Relaxed structures: MgSiO3

In MgSiO3, a fraction x of the Si atoms was replaced by Sn. Every composition used one cell of 10 atoms with 2 of these sites, and the atoms and the lattice relaxed.

MgSiO3 (R-3), relaxed in PBE (CP2K):
{"group": "R-3", "cell": {"a": 4.801, "c": 13.768}, "sites": [["Mg", "6c", 0, 0, 0.363], ["O", "18f", 0.0116, 0.6271, 0.4266], ["Si", "6c", 0, 0, 0.158]]}

Mg2SnSiO6 (R3), relaxed in PBE (CP2K):
{"group": "R3", "cell": {"a": 5.121, "c": 13.805}, "sites": [["Mg", "3a", 0, 0, 0.3587], ["Mg", "3a", 0, 0, 0.6363], ["O", "9b", 0.0143, 0.627, 0.5797], ["O", "9b", 0.0597, 0.3818, 0.4243], ["Si", "3a", 0, 0, 0.847], ["Sn", "3a", 0, 0, 0.1459]]}

MgSnO3 (R-3), relaxed in PBE (CP2K):
{"group": "R-3", "cell": {"a": 5.379, "c": 14.307}, "sites": [["Mg", "6c", 0, 0, 0.3581], ["O", "18f", 0.0065, 0.7048, 0.7507], ["Sn", "6c", 0, 0, 0.1454]]}
